Tl2LiAlH6 (Fm-3m)

This crystal was derived from Rb2LiAlH6 (Fm-3m) by replacing Rb by Tl.

The geometry is from HSE06 (VASP, 520 eV cutoff) under symmetry constraints. Single-point runs followed with RPA@r2SCAN (VASP). Values from r2SCAN (VASP) follow a separate relaxation.

Computing times, on virtual CPUs of a shared Intel Xeon server
Method | k-points | One run
HSE06 (VASP) | 3×3×3 | 3.4 min on 1 CPU
r2SCAN (VASP) | 5×5×5 | 96 s on 1 CPU
LAK (VASP) | 5×5×5 | 2.2 min on 1 CPU
TASK (VASP) | 5×5×5 | 8 min on 1 CPU
DSH (VASP) | 3×3×3 | 2.9 min on 1 CPU
RPA@r2SCAN (VASP) | n/a | 53 min on 16 CPUs
HSE06+BSE (VASP) | 7×7×7 | 25 min on 16 CPUs
One run is the wall time to compute the 10-atom cell from scratch, at fixed geometry with those k-points, plus any analysis of its bands, orbitals and charges, which differs between methods. One run of DSH (VASP) leaves out the run for its permittivity. Semilocal runs correct the energies, forces and stresses of HSE06 (VASP) for a coarse k-mesh, and a single run's time leaves them out. The time of a method with +BSE in its name includes its semilocal bands and screening, but not the run whose gap it borrows. The RPA's time for a cell covers about twenty starts of its program, on the primitive cell and several k-meshes, which count as one run.

Spin-orbit coupling is left out of the properties listed below, though the crystal holds Tl. The RPA's numerical error is about 5 meV per atom in a crystal with a clear gap and 15 in one without, or at times three times that, so it doesn't resolve smaller differences. Optical values are for the mean permittivity over polarisations, from direct transitions, broadened by 0.1 eV or more, and lack excitons, local fields and phonons. They have a k-mesh of their own (10×10×10), which can leave them a few per cent off. For HSE06 they come from its own bands, often on a coarser mesh. The onset of absorption is not the band gap. In tests on known crystals, it was typically 23% too low in PBEsol and 8% too low in r2SCAN, but 9% too high with the hybrid HSE06. The HSE06 k-mesh is coarse, which can put its gap about 0.05 eV off.

Property | Method and value
Band gap (eV) | HSE06 gives 1.83, r2SCAN gives 1.60
Formation energy (eV/atom) | HSE06 gives 0.041, r2SCAN gives 0.008, RPA@r2SCAN gives 0.025
Volume per atom (Å³) | HSE06 gives 12.30, r2SCAN gives 12.22
Onset of strong absorption (10 per μm), in eV | HSE06 gives 3.84, r2SCAN gives 3.50

In HSE06 the gap is indirect; the conduction edge is mainly Tl p. LDA in the program GPAW disagrees on the band gap, giving 0.50 eV. PBEsol in the program VASP disagrees on the band gap, giving 0.79 eV.

At 0 K, PBEsol in the program VASP finds no imaginary vibration at the zone centre, though the machine-learned potential SevenNet-l3i5 finds it unstable, with imaginary vibration at the zone centre (down to 111i cm⁻¹). In HSE06 it is unstable against its elements.

The crystal is cubic (Fm-3m). Its primitive cell in extended XYZ format, in Å:
10
Lattice="0 3.9476 3.9476 3.9476 0 3.9476 3.9476 3.9476 0" pbc="T T T"
H 2.17 3.948 3.948
H 5.725 3.948 3.948
H 3.948 2.17 3.948
H 3.948 5.725 3.948
H 3.948 3.948 2.17
H 3.948 3.948 5.725
Li 0 0 0
Al 3.948 3.948 3.948
Tl 1.974 1.974 1.974
Tl 5.921 5.921 5.921